Relaxed structures: Hf2CO

One point defect at a time was put into Hf2CO: O vacancy; Hf vacancy. The perfect cell has 28 atoms. Its lattice was held, and the atoms relaxed.

A neutral Hf vacancy in Hf2CO (R-3m), 28-atom cell, relaxed in PBEsol:
{"group": "R3", "cell": {"a": 8.546, "c": 15.9}, "sites": [["C", "3a", 0, 0, 0.2146], ["C", "9b", 0.0476, 0.2377, 0.8807], ["C", "9b", 0.1362, 0.7155, 0.2163], ["Hf", "3a", 0, 0, 0.9577], ["Hf", "9b", 0.0445, 0.2296, 0.6211], ["Hf", "9b", 0.0507, 0.2418, 0.1383], ["Hf", "9b", 0.1375, 0.7168, 0.4704], ["Hf", "9b", 0.1538, 0.7205, 0.9624], ["O", "3a", 0, 0, 0.7126], ["O", "9b", 0.0521, 0.2577, 0.3783], ["O", "9b", 0.1396, 0.7123, 0.7138]]}
